Relaxed structures: AlN

Biaxial strain was applied to AlN in the (110) plane. Positive strain is tensile. The atoms and the rest of the lattice relaxed, so that the only stress is the imposed one.

AlN (Fm-3m), -1.5% biaxial strain in the (110) plane, relaxed in r2SCAN (GPAW):
{"group": "Immm", "cell": {"a": 2.817, "b": 2.872, "c": 3.984}, "sites": [["Al", "2a", 0, 0, 0], ["N", "2c", 0, 0, 0.5]]}

AlN (Fm-3m), -4.5% biaxial strain in the (110) plane, relaxed in r2SCAN (GPAW):
{"group": "Immm", "cell": {"a": 2.732, "b": 2.902, "c": 3.863}, "sites": [["Al", "2a", 0, 0, 0], ["N", "2c", 0, 0, 0.5]]}

AlN (Fm-3m), -4.5% biaxial strain in the (110) plane, other dimensions held, relaxed in r2SCAN (GPAW):
{"group": "Immm", "cell": {"a": 2.732, "b": 2.86, "c": 3.863}, "sites": [["Al", "2a", 0, 0, 0], ["N", "2c", 0, 0, 0.5]]}
